Relaxed structures: SnGe8Pb3

Hydrostatic pressure was applied to SnGe8Pb3. The atoms and the lattice relaxed at each pressure.

SnGe8Pb3 (Pmm2), relaxed in PBEsol (our DFT code):
{"group": "Pmm2", "cell": {"a": 4.204, "b": 4.298, "c": 18.613}, "sites": [["Ge", "1a", 0, 0, 0.3411], ["Ge", "1a", 0, 0, 0.9954], ["Ge", "1b", 0, 0.5, 0.5605], ["Ge", "1b", 0, 0.5, 0.924], ["Ge", "1c", 0.5, 0, 0.4145], ["Ge", "1d", 0.5, 0.5, 0.1737], ["Ge", "1d", 0.5, 0.5, 0.4868], ["Ge", "1d", 0.5, 0.5, 0.8496], ["Pb", "1a", 0, 0, 0.649], ["Pb", "1c", 0.5, 0, 0.0859], ["Pb", "1c", 0.5, 0, 0.7615], ["Sn", "1b", 0, 0.5, 0.2579]]}

SnGe8Pb3 (Pmm2), relaxed in LDA (VASP):
{"group": "Pmm2", "cell": {"a": 4.187, "b": 4.281, "c": 18.492}, "sites": [["Ge", "1a", 0, 0, 0.3413], ["Ge", "1a", 0, 0, 0.9949], ["Ge", "1b", 0, 0.5, 0.561], ["Ge", "1b", 0, 0.5, 0.9235], ["Ge", "1c", 0.5, 0, 0.4149], ["Ge", "1d", 0.5, 0.5, 0.1738], ["Ge", "1d", 0.5, 0.5, 0.4872], ["Ge", "1d", 0.5, 0.5, 0.849], ["Pb", "1a", 0, 0, 0.6497], ["Pb", "1c", 0.5, 0, 0.0858], ["Pb", "1c", 0.5, 0, 0.7607], ["Sn", "1b", 0, 0.5, 0.2581]]}

SnGe8Pb3 (Pmm2), at 0.5 GPa, relaxed in PBEsol (our DFT code):
{"group": "Pmm2", "cell": {"a": 4.19, "b": 4.284, "c": 18.551}, "sites": [["Ge", "1a", 0, 0, 0.3412], ["Ge", "1a", 0, 0, 0.9953], ["Ge", "1b", 0, 0.5, 0.5606], ["Ge", "1b", 0, 0.5, 0.924], ["Ge", "1c", 0.5, 0, 0.4146], ["Ge", "1d", 0.5, 0.5, 0.1736], ["Ge", "1d", 0.5, 0.5, 0.4869], ["Ge", "1d", 0.5, 0.5, 0.8495], ["Pb", "1a", 0, 0, 0.6491], ["Pb", "1c", 0.5, 0, 0.0859], ["Pb", "1c", 0.5, 0, 0.7614], ["Sn", "1b", 0, 0.5, 0.2579]]}

SnGe8Pb3 (Pmm2), at 0.5 GPa, relaxed in LDA (VASP):
{"group": "Pmm2", "cell": {"a": 4.173, "b": 4.268, "c": 18.435}, "sites": [["Ge", "1a", 0, 0, 0.3414], ["Ge", "1a", 0, 0, 0.9948], ["Ge", "1b", 0, 0.5, 0.5611], ["Ge", "1b", 0, 0.5, 0.9235], ["Ge", "1c", 0.5, 0, 0.4149], ["Ge", "1d", 0.5, 0.5, 0.1737], ["Ge", "1d", 0.5, 0.5, 0.4873], ["Ge", "1d", 0.5, 0.5, 0.849], ["Pb", "1a", 0, 0, 0.6498], ["Pb", "1c", 0.5, 0, 0.0857], ["Pb", "1c", 0.5, 0, 0.7607], ["Sn", "1b", 0, 0.5, 0.2581]]}

SnGe8Pb3 (Pmm2), at 0.5 GPa, relaxed in r2SCAN (our DFT code):
{"group": "Pmm2", "cell": {"a": 4.199, "b": 4.293, "c": 18.605}, "sites": [["Ge", "1a", 0, 0, 0.341], ["Ge", "1a", 0, 0, 0.9955], ["Ge", "1b", 0, 0.5, 0.5606], ["Ge", "1b", 0, 0.5, 0.924], ["Ge", "1c", 0.5, 0, 0.4144], ["Ge", "1d", 0.5, 0.5, 0.1737], ["Ge", "1d", 0.5, 0.5, 0.4868], ["Ge", "1d", 0.5, 0.5, 0.8496], ["Pb", "1a", 0, 0, 0.649], ["Pb", "1c", 0.5, 0, 0.086], ["Pb", "1c", 0.5, 0, 0.7615], ["Sn", "1b", 0, 0.5, 0.2578]]}

SnGe8Pb3 (Pmm2), at 0.5 GPa, relaxed in HSE06 (our DFT code):
{"group": "Pmm2", "cell": {"a": 4.203, "b": 4.294, "c": 18.579}, "sites": [["Ge", "1a", 0, 0, 0.3407], ["Ge", "1a", 0, 0, 0.9958], ["Ge", "1b", 0, 0.5, 0.5614], ["Ge", "1b", 0, 0.5, 0.9239], ["Ge", "1c", 0.5, 0, 0.4145], ["Ge", "1d", 0.5, 0.5, 0.1732], ["Ge", "1d", 0.5, 0.5, 0.4872], ["Ge", "1d", 0.5, 0.5, 0.8491], ["Pb", "1a", 0, 0, 0.6495], ["Pb", "1c", 0.5, 0, 0.0859], ["Pb", "1c", 0.5, 0, 0.7613], ["Sn", "1b", 0, 0.5, 0.2575]]}

SnGe8Pb3 (Pmm2), at 1 GPa, relaxed in PBEsol (our DFT code):
{"group": "Pmm2", "cell": {"a": 4.176, "b": 4.271, "c": 18.493}, "sites": [["Ge", "1a", 0, 0, 0.3413], ["Ge", "1a", 0, 0, 0.9951], ["Ge", "1b", 0, 0.5, 0.5607], ["Ge", "1b", 0, 0.5, 0.9239], ["Ge", "1c", 0.5, 0, 0.4147], ["Ge", "1d", 0.5, 0.5, 0.1736], ["Ge", "1d", 0.5, 0.5, 0.4869], ["Ge", "1d", 0.5, 0.5, 0.8495], ["Pb", "1a", 0, 0, 0.6492], ["Pb", "1c", 0.5, 0, 0.0858], ["Pb", "1c", 0.5, 0, 0.7614], ["Sn", "1b", 0, 0.5, 0.258]]}

SnGe8Pb3 (Pmm2), at 1 GPa, relaxed in LDA (VASP):
{"group": "Pmm2", "cell": {"a": 4.16, "b": 4.256, "c": 18.381}, "sites": [["Ge", "1a", 0, 0, 0.3414], ["Ge", "1a", 0, 0, 0.9947], ["Ge", "1b", 0, 0.5, 0.5612], ["Ge", "1b", 0, 0.5, 0.9235], ["Ge", "1c", 0.5, 0, 0.415], ["Ge", "1d", 0.5, 0.5, 0.1737], ["Ge", "1d", 0.5, 0.5, 0.4873], ["Ge", "1d", 0.5, 0.5, 0.8489], ["Pb", "1a", 0, 0, 0.6498], ["Pb", "1c", 0.5, 0, 0.0857], ["Pb", "1c", 0.5, 0, 0.7607], ["Sn", "1b", 0, 0.5, 0.2581]]}

SnGe8Pb3 (Pmm2), at 1 GPa, relaxed in r2SCAN (our DFT code):
{"group": "Pmm2", "cell": {"a": 4.186, "b": 4.28, "c": 18.549}, "sites": [["Ge", "1a", 0, 0, 0.3411], ["Ge", "1a", 0, 0, 0.9954], ["Ge", "1b", 0, 0.5, 0.5606], ["Ge", "1b", 0, 0.5, 0.924], ["Ge", "1c", 0.5, 0, 0.4145], ["Ge", "1d", 0.5, 0.5, 0.1736], ["Ge", "1d", 0.5, 0.5, 0.4869], ["Ge", "1d", 0.5, 0.5, 0.8495], ["Pb", "1a", 0, 0, 0.6491], ["Pb", "1c", 0.5, 0, 0.086], ["Pb", "1c", 0.5, 0, 0.7614], ["Sn", "1b", 0, 0.5, 0.2579]]}

SnGe8Pb3 (Pmm2), at 1 GPa, relaxed in HSE06 (our DFT code):
{"group": "Pmm2", "cell": {"a": 4.189, "b": 4.281, "c": 18.525}, "sites": [["Ge", "1a", 0, 0, 0.3407], ["Ge", "1a", 0, 0, 0.9957], ["Ge", "1b", 0, 0.5, 0.5614], ["Ge", "1b", 0, 0.5, 0.9238], ["Ge", "1c", 0.5, 0, 0.4146], ["Ge", "1d", 0.5, 0.5, 0.1731], ["Ge", "1d", 0.5, 0.5, 0.4872], ["Ge", "1d", 0.5, 0.5, 0.8491], ["Pb", "1a", 0, 0, 0.6495], ["Pb", "1c", 0.5, 0, 0.0859], ["Pb", "1c", 0.5, 0, 0.7613], ["Sn", "1b", 0, 0.5, 0.2576]]}

SnGe8Pb3 (Pmm2), at 1.5 GPa, relaxed in PBEsol (our DFT code):
{"group": "Pmm2", "cell": {"a": 4.163, "b": 4.259, "c": 18.438}, "sites": [["Ge", "1a", 0, 0, 0.3413], ["Ge", "1a", 0, 0, 0.995], ["Ge", "1b", 0, 0.5, 0.5607], ["Ge", "1b", 0, 0.5, 0.9239], ["Ge", "1c", 0.5, 0, 0.4148], ["Ge", "1d", 0.5, 0.5, 0.1735], ["Ge", "1d", 0.5, 0.5, 0.487], ["Ge", "1d", 0.5, 0.5, 0.8494], ["Pb", "1a", 0, 0, 0.6492], ["Pb", "1c", 0.5, 0, 0.0858], ["Pb", "1c", 0.5, 0, 0.7613], ["Sn", "1b", 0, 0.5, 0.258]]}

SnGe8Pb3 (Pmm2), at 1.5 GPa, relaxed in LDA (VASP):
{"group": "Pmm2", "cell": {"a": 4.148, "b": 4.245, "c": 18.33}, "sites": [["Ge", "1a", 0, 0, 0.3415], ["Ge", "1a", 0, 0, 0.9946], ["Ge", "1b", 0, 0.5, 0.5612], ["Ge", "1b", 0, 0.5, 0.9234], ["Ge", "1c", 0.5, 0, 0.4151], ["Ge", "1d", 0.5, 0.5, 0.1736], ["Ge", "1d", 0.5, 0.5, 0.4873], ["Ge", "1d", 0.5, 0.5, 0.8489], ["Pb", "1a", 0, 0, 0.6499], ["Pb", "1c", 0.5, 0, 0.0856], ["Pb", "1c", 0.5, 0, 0.7607], ["Sn", "1b", 0, 0.5, 0.2582]]}

SnGe8Pb3 (Pmm2), at 1.5 GPa, relaxed in r2SCAN (our DFT code):
{"group": "Pmm2", "cell": {"a": 4.173, "b": 4.268, "c": 18.495}, "sites": [["Ge", "1a", 0, 0, 0.3411], ["Ge", "1a", 0, 0, 0.9953], ["Ge", "1b", 0, 0.5, 0.5607], ["Ge", "1b", 0, 0.5, 0.9239], ["Ge", "1c", 0.5, 0, 0.4146], ["Ge", "1d", 0.5, 0.5, 0.1735], ["Ge", "1d", 0.5, 0.5, 0.4869], ["Ge", "1d", 0.5, 0.5, 0.8495], ["Pb", "1a", 0, 0, 0.6491], ["Pb", "1c", 0.5, 0, 0.086], ["Pb", "1c", 0.5, 0, 0.7614], ["Sn", "1b", 0, 0.5, 0.2579]]}

SnGe8Pb3 (Pmm2), at 1.5 GPa, relaxed in HSE06 (our DFT code):
{"group": "Pmm2", "cell": {"a": 4.177, "b": 4.269, "c": 18.472}, "sites": [["Ge", "1a", 0, 0, 0.3408], ["Ge", "1a", 0, 0, 0.9956], ["Ge", "1b", 0, 0.5, 0.5615], ["Ge", "1b", 0, 0.5, 0.9238], ["Ge", "1c", 0.5, 0, 0.4147], ["Ge", "1d", 0.5, 0.5, 0.1731], ["Ge", "1d", 0.5, 0.5, 0.4873], ["Ge", "1d", 0.5, 0.5, 0.849], ["Pb", "1a", 0, 0, 0.6496], ["Pb", "1c", 0.5, 0, 0.0858], ["Pb", "1c", 0.5, 0, 0.7612], ["Sn", "1b", 0, 0.5, 0.2576]]}
